Computed properties of InGaAlPAs2 (Pm)

This crystal was modelled from Ga2AlPAs2 (Pm; itself made from GaAs by substitution) by replacing 50% of the Ga by In in an ordered pattern.

How was it computed?
The geometry is from PBEsol (VASP, 450 eV cutoff) under symmetry constraints. Single-point runs followed with the hybrid HSE06@PBE (GPAW). Values from the machine-learned potential PET-MAD-S 1.6 follow a separate relaxation.

Computing times, on virtual CPUs of a shared server
Method | k-points | One run
PBEsol (VASP) | 4×7×3 | not given
rSCAN (GPAW) | 4×7×3 | 4.3 min on 4 CPUs
HSE06@PBE (GPAW) | 2×4×2 | 3.2 min on 2 CPUs
PET-MAD-S 1.6 | n/a | under 1 s on 1 CPU
One run is the wall time to compute the 12-atom cell from scratch, at fixed geometry with those k-points, plus any analysis of its bands, orbitals and charges, which differs between methods.

The formation energy's elemental references include orthorhombic P.

Where are the atoms?
The crystal is monoclinic (Pm). Its primitive cell in POSCAR format:
InGaAlPAs2
1.0
7.0342 0 -0.0128
0 -4.0539 0
0.0181 0 -9.9352
Al P In Ga As
2 2 2 2 4
Direct
0.659 0 0.3367
0.1741 0.5 0.3306
0.3318 0 0.4026
0.1817 0.5 0.0915
0.0056 0 0.0049
0.3348 0 0.658
0.4963 0.5 0.0072
0.83 0.5 0.6625
0.9871 0 0.7427
0.6547 0 0.0905
0.5114 0.5 0.7594
0.8336 0.5 0.4133

What is known of its stability?
At 0 K, PET-MAD-S 1.6 finds no imaginary vibration in a supercell of 24 atoms. Its PBEsol energy of mixing from Ga2AlPAs2 and In2AlPAs2 in the Pm structure is +4 meV/atom.

What does the calculation predict?
Band gap (eV): PBEsol gives 0.65, HSE06@PBE gives 1.45
Formation energy (eV/atom): PBEsol gives −0.323, PET-MAD-S 1.6 gives −0.481
Volume per atom (Å³): PBEsol gives 23.61, PET-MAD-S 1.6 gives 23.78
Bulk modulus (GPa): PET-MAD-S 1.6 gives 66
Harmonic-mean electron mass (m_e): PBEsol gives 0.058

In PBEsol the gap is direct; the valence edge is mainly As p. The tight-binding model GFN1-xTB has no result, as it failed a test of convergence.